Relaxed structures: Ga4Al2P5As

One point defect at a time was put into Ga4Al2P5As: Ga vacancy (site 1 of 4); Ga vacancy (site 2 of 4). The perfect cell has 36 atoms. Its lattice was held, and the atoms relaxed.

Ga4Al2P5As (P3m1), relaxed in optPBE-vdW (VASP):
{"group": "P3m1", "cell": {"a": 3.92, "c": 19.392}, "sites": [["Al", "1c", "2/3", "1/3", 0.0027], ["Al", "1c", "2/3", "1/3", 0.6628], ["As", "1a", 0, 0, 0.7089], ["Ga", "1a", 0, 0, 0.167], ["Ga", "1a", 0, 0, 0.4975], ["Ga", "1a", 0, 0, 0.8374], ["Ga", "1c", "2/3", "1/3", 0.3324], ["P", "1a", 0, 0, 0.0429], ["P", "1a", 0, 0, 0.3737], ["P", "1c", "2/3", "1/3", 0.2085], ["P", "1c", "2/3", "1/3", 0.5393], ["P", "1c", "2/3", "1/3", 0.879]]}

A neutral Ga vacancy (site 1 of 4) in Ga4Al2P5As (P3m1), 36-atom cell, relaxed in r2SCAN (VASP):
{"group": "P31m", "cell": {"a": 6.707, "c": 19.15}, "sites": [["Al", "3c", 0, 0.3205, 0.6654], ["Al", "3c", 0, 0.3316, 0.9992], ["As", "1a", 0, 0, 0.7242], ["As", "2b", "1/3", "2/3", 0.7091], ["Ga", "1a", 0, 0, 0.1664], ["Ga", "1a", 0, 0, 0.4968], ["Ga", "2b", "1/3", "2/3", 0.1656], ["Ga", "2b", "1/3", "2/3", 0.4991], ["Ga", "2b", "1/3", "2/3", 0.8379], ["Ga", "3c", 0, 0.3341, 0.3321], ["P", "1a", 0, 0, 0.0429], ["P", "1a", 0, 0, 0.3728], ["P", "2b", "1/3", "2/3", 0.0412], ["P", "2b", "1/3", "2/3", 0.3743], ["P", "3c", 0, 0.3235, 0.8755], ["P", "3c", 0, 0.3307, 0.5402], ["P", "3c", 0, 0.3341, 0.2079]]}

A neutral Ga vacancy (site 1 of 4) in Ga4Al2P5As (P3m1), 36-atom cell, relaxed in PBEsol (VASP):
{"group": "P31m", "cell": {"a": 6.695, "c": 19.114}, "sites": [["Al", "3c", 0, 0.3146, 0.6667], ["Al", "3c", 0, 0.3296, 0.9971], ["As", "1a", 0, 0, 0.7331], ["As", "2b", "1/3", "2/3", 0.7101], ["Ga", "1a", 0, 0, 0.1666], ["Ga", "1a", 0, 0, 0.4963], ["Ga", "2b", "1/3", "2/3", 0.1642], ["Ga", "2b", "1/3", "2/3", 0.5002], ["Ga", "2b", "1/3", "2/3", 0.8398], ["Ga", "3c", 0, 0.3351, 0.332], ["P", "1a", 0, 0, 0.0432], ["P", "1a", 0, 0, 0.3722], ["P", "2b", "1/3", "2/3", 0.0396], ["P", "2b", "1/3", "2/3", 0.3749], ["P", "3c", 0, 0.3096, 0.8725], ["P", "3c", 0, 0.3294, 0.5409], ["P", "3c", 0, 0.3349, 0.2075]]}

A neutral Ga vacancy (site 1 of 4) in Ga4Al2P5As (P3m1), 36-atom cell, relaxed in optPBE-vdW (VASP):
{"group": "P31m", "cell": {"a": 6.789, "c": 19.392}, "sites": [["Al", "3c", 0, 0.3204, 0.6657], ["Al", "3c", 0, 0.3306, 0.9985], ["As", "1a", 0, 0, 0.7254], ["As", "2b", "1/3", "2/3", 0.7096], ["Ga", "1a", 0, 0, 0.1662], ["Ga", "1a", 0, 0, 0.4969], ["Ga", "2b", "1/3", "2/3", 0.1647], ["Ga", "2b", "1/3", "2/3", 0.4996], ["Ga", "2b", "1/3", "2/3", 0.8396], ["Ga", "3c", 0, 0.3345, 0.332], ["P", "1a", 0, 0, 0.0425], ["P", "1a", 0, 0, 0.3728], ["P", "2b", "1/3", "2/3", 0.0399], ["P", "2b", "1/3", "2/3", 0.3746], ["P", "3c", 0, 0.314, 0.8749], ["P", "3c", 0, 0.3304, 0.5409], ["P", "3c", 0, 0.3344, 0.2075]]}

A neutral Ga vacancy (site 2 of 4) in Ga4Al2P5As (P3m1), 36-atom cell, spin-polarized, relaxed in r2SCAN (VASP):
{"group": "P31m", "cell": {"a": 6.707, "c": 19.15}, "sites": [["Al", "3c", 0, 0.3312, 0.6582], ["Al", "3c", 0, 0.3337, 0.0031], ["As", "1a", 0, 0, 0.7099], ["As", "2b", "1/3", "2/3", 0.7077], ["Ga", "1a", 0, 0, 0.1684], ["Ga", "1a", 0, 0, 0.8373], ["Ga", "2b", "1/3", "2/3", 0.1688], ["Ga", "2b", "1/3", "2/3", 0.5005], ["Ga", "2b", "1/3", "2/3", 0.8359], ["Ga", "3c", 0, 0.3363, 0.335], ["P", "1a", 0, 0, 0.044], ["P", "1a", 0, 0, 0.371], ["P", "2b", "1/3", "2/3", 0.0444], ["P", "2b", "1/3", "2/3", 0.3758], ["P", "3c", 0, 0.3163, 0.5361], ["P", "3c", 0, 0.3328, 0.21], ["P", "3c", 0, 0.3342, 0.8785]]}

A neutral Ga vacancy (site 2 of 4) in Ga4Al2P5As (P3m1), 36-atom cell, spin-polarized, relaxed in PBEsol (VASP) (doubtful):
{"group": "P31m", "cell": {"a": 6.695, "c": 19.114}, "sites": [["Al", "3c", 0, 0.3296, 0.6553], ["Al", "3c", 0, 0.3346, 0.0035], ["As", "1a", 0, 0, 0.7096], ["As", "2b", "1/3", "2/3", 0.706], ["Ga", "1a", 0, 0, 0.1685], ["Ga", "1a", 0, 0, 0.8377], ["Ga", "2b", "1/3", "2/3", 0.1709], ["Ga", "2b", "1/3", "2/3", 0.499], ["Ga", "2b", "1/3", "2/3", 0.8352], ["Ga", "3c", 0, 0.3247, 0.3368], ["P", "1a", 0, 0, 0.0439], ["P", "1a", 0, 0, 0.3854], ["P", "2b", "1/3", "2/3", 0.0457], ["P", "2b", "1/3", "2/3", 0.3744], ["P", "3c", 0, 0.3075, 0.5323], ["P", "3c", 0, 0.331, 0.2113], ["P", "3c", 0, 0.3349, 0.878]]}

A neutral Ga vacancy (site 2 of 4) in Ga4Al2P5As (P3m1), 36-atom cell, spin-polarized, relaxed in optPBE-vdW (VASP):
{"group": "P31m", "cell": {"a": 6.789, "c": 19.392}, "sites": [["Al", "3c", 0, 0.3306, 0.6573], ["Al", "3c", 0, 0.3339, 0.0032], ["As", "1a", 0, 0, 0.7095], ["As", "2b", "1/3", "2/3", 0.7068], ["Ga", "1a", 0, 0, 0.1679], ["Ga", "1a", 0, 0, 0.8376], ["Ga", "2b", "1/3", "2/3", 0.1689], ["Ga", "2b", "1/3", "2/3", 0.5004], ["Ga", "2b", "1/3", "2/3", 0.836], ["Ga", "3c", 0, 0.333, 0.3355], ["P", "1a", 0, 0, 0.0433], ["P", "1a", 0, 0, 0.3759], ["P", "2b", "1/3", "2/3", 0.044], ["P", "2b", "1/3", "2/3", 0.3756], ["P", "3c", 0, 0.3116, 0.5354], ["P", "3c", 0, 0.3322, 0.2101], ["P", "3c", 0, 0.3343, 0.8789]]}
